Relaxed structures: ScHf2TaO8

Biaxial strain was applied to ScHf2TaO8 in the (001) plane. Positive strain is tensile. The atoms and the rest of the lattice relaxed, so that the only stress is the imposed one.

ScHf2TaO8 (I-4), relaxed in PBEsol (VASP):
{"group": "I-4", "cell": {"a": 5.009, "c": 10.275}, "sites": [["Hf", "2a", 0, 0, 0], ["Hf", "2c", 0, 0.5, 0.25], ["O", "8g", 0.2194, 0.7759, 0.1487], ["O", "8g", 0.2266, 0.7677, 0.4031], ["Sc", "2d", 0, 0.5, 0.75], ["Ta", "2b", 0, 0, 0.5]]}

ScHf2TaO8 (I-4), +1% biaxial strain in the (001) plane, relaxed in PBEsol (VASP):
{"group": "I-4", "cell": {"a": 5.059, "c": 10.225}, "sites": [["Hf", "2a", 0, 0, 0], ["Hf", "2c", 0, 0.5, 0.25], ["O", "8g", 0.216, 0.7785, 0.149], ["O", "8g", 0.2245, 0.7693, 0.403], ["Sc", "2d", 0, 0.5, 0.75], ["Ta", "2b", 0, 0, 0.5]]}

ScHf2TaO8 (I-4), +2% biaxial strain in the (001) plane, relaxed in PBEsol (VASP):
{"group": "I-4", "cell": {"a": 5.109, "c": 10.176}, "sites": [["Hf", "2a", 0, 0, 0], ["Hf", "2c", 0, 0.5, 0.25], ["O", "8g", 0.2123, 0.7812, 0.1492], ["O", "8g", 0.2222, 0.771, 0.4027], ["Sc", "2d", 0, 0.5, 0.75], ["Ta", "2b", 0, 0, 0.5]]}

ScHf2TaO8 (I-4), +3% biaxial strain in the (001) plane, relaxed in PBEsol (VASP) (doubtful):
{"group": "I-4", "cell": {"a": 5.159, "c": 10.13}, "sites": [["Hf", "2a", 0, 0, 0], ["Hf", "2c", 0, 0.5, 0.25], ["O", "8g", 0.2085, 0.7836, 0.1492], ["O", "8g", 0.2203, 0.7733, 0.4023], ["Sc", "2d", 0, 0.5, 0.75], ["Ta", "2b", 0, 0, 0.5]]}

ScHf2TaO8 (I-4), +3% biaxial strain in the (001) plane, other dimensions held, relaxed in PBEsol (VASP):
{"group": "I-4", "cell": {"a": 5.159, "c": 10.275}, "sites": [["Hf", "2a", 0, 0, 0], ["Hf", "2c", 0, 0.5, 0.25], ["O", "8g", 0.2074, 0.7837, 0.1509], ["O", "8g", 0.2219, 0.7734, 0.4045], ["Sc", "2d", 0, 0.5, 0.75], ["Ta", "2b", 0, 0, 0.5]]}
